TiWN (P31m)

The starting structure is that of Nb2N (P-31m), with Nb replaced by equal parts of Ti and W in one ordered arrangement.

VASP relaxed the cell in PBE, with PBE PAW potentials (N, Ti_sv, W_sv), a 520 eV cutoff, Gaussian smearing of 0.1 eV. A copy was also relaxed with the machine-learned potential PET-MAD-S 1.6 and LDA (Quantum ESPRESSO).

Computing times, on virtual CPUs of a shared server
Method | k-points | One run
PBE (VASP) | 7×7×7 | not given
LDA (Quantum ESPRESSO) | 7×7×7 | 1.7 min on 6 CPUs
r2SCAN (VASP) | 7×7×7 | not given
PET-MAD-S 1.6 | n/a | under 1 s on 1 CPU
One run is the wall time to compute the 9-atom cell from scratch, at fixed geometry with those k-points, plus any analysis of its bands, orbitals and charges, which differs between methods.

The density of states is a broadened average over interpolated bands, and can be 20% or more from the value at the Fermi level itself.

data_TiWN
_symmetry_space_group_name_H-M 'P31m'
_symmetry_Int_Tables_number 157
_cell_length_a 5.139
_cell_length_b 5.139
_cell_length_c 4.807
_cell_angle_alpha 90
_cell_angle_beta 90
_cell_angle_gamma 120
loop_
_atom_site_label
_atom_site_fract_x
_atom_site_fract_y
_atom_site_fract_z
N1 0.3333 0.6667 0.5028
N2 0 0 0.0013
Ti1 0 0.3332 0.7511
W1 0 0.6682 0.2466

Formation energy (eV/atom): PBE gives −0.852, PET-MAD-S 1.6 gives −0.946, LDA gives −1.169
Volume per atom (Å³): PBE gives 12.22, PET-MAD-S 1.6 gives 12.02, LDA gives 11.63
Bulk modulus (GPa): PBE gives 272, PET-MAD-S 1.6 gives 251
Density of states at E_F (states/eV per atom): PBE gives 0.42, LDA gives 0.41
Shear modulus (GPa): PBE gives 152, PET-MAD-S 1.6 gives 108
Highest phonon at Γ (cm⁻¹): PBE gives 629, PET-MAD-S 1.6 gives 638

It has no band gap in PBE, and the states at the Fermi level are mainly Ti d and W d.

At 0 K, PBE finds no imaginary vibration at the zone centre.